Orthorhombic BaMgAg2Ga from first principles

This crystal was modelled from BaMgAg2Zn (Imm2) by replacing Zn by Ga.

The DFT code relaxed the cell in PBEsol, with the DFT code's soft PAW datasets, plane waves to 420 eV, Gaussian smearing of 0.1 eV. A copy was also relaxed with the hybrid HSE06.

Computing times, on virtual CPUs of a shared Intel Xeon server
Method | k-points | One run
PBEsol | 10×10×10 | 2.1 min on 1 CPU
r2SCAN | 10×10×10 | 3.8 min on 1 CPU
HISS | 8×8×8 | 2.2 min on 8 CPUs
HSE06 | 8×8×8 | 1.8 min on 8 CPUs
One run is the wall time to compute the 5-atom cell from scratch, at fixed geometry with those k-points, plus any analysis of its bands, orbitals and charges, which differs between methods.

PBEsol: This metal's shear constants change too much with the k-mesh or smearing to give. The plasma energy is the unscreened one, from the bands' slopes on the Fermi surface, which was sampled on a fine grid of its own, and not on the k-mesh. It is not the plasmon's energy, which is shifted by transitions between bands. Among metals that have been measured, Drude fits to optical data mostly come within 10% of such values for simple and noble metals. They are up to about 40% lower for transition metals and their compounds, and lower still for strongly correlated ones. The mean over directions is a root mean square. The resistivity is only the part that phonons cause in a perfect, ordered crystal, by the Boltzmann equation with harmonic phonons and no thermal expansion. In tests, half of 74 compounds measured 1.1 to 2 times r2SCAN's value, or 1.2 to 2.1 times PBEsol's, in part from their defects. A quarter measured more, carbides often several times as much, and a few about a third less than was computed. The mean over directions is the inverse of the mean conductivity, and is near a polycrystal's value. HSE06 tends to make a metal's bands too wide and its moments too large, so a GGA is often nearer to measurement.

The crystal is orthorhombic (Imm2). Its primitive cell in JSON:
{"lattice_angstrom": [[-4.2068, 0.0, 0.0], [0.0, 4.6532, 0.0], [2.1034, -2.3266, -6.0735]], "species": ["Mg", "Ga", "Ag", "Ag", "Ba"], "fractional": [[0.7459, 0.2459, 0.4917], [0.6171, 0.6171, 0.2341], [0.394, 0.394, 0.788], [0.2475, 0.7475, 0.4951], [0.9991, 0.9991, 0.9981]]}

Method | Formation energy (eV/atom) | Volume per atom (Å³) | Resistivity from phonons at 300 K (mean over directions), in μΩ cm | Drude plasma energy (mean over directions), in eV
PBEsol | −0.249 | 23.78 | 35.2 | 4.48
HSE06 | −0.241 | 25.57 | n/a | n/a

It has no band gap in PBEsol. It has none in HISS or HSE06 either.

At 0 K, PBEsol finds no imaginary vibration in a supercell of 135 atoms.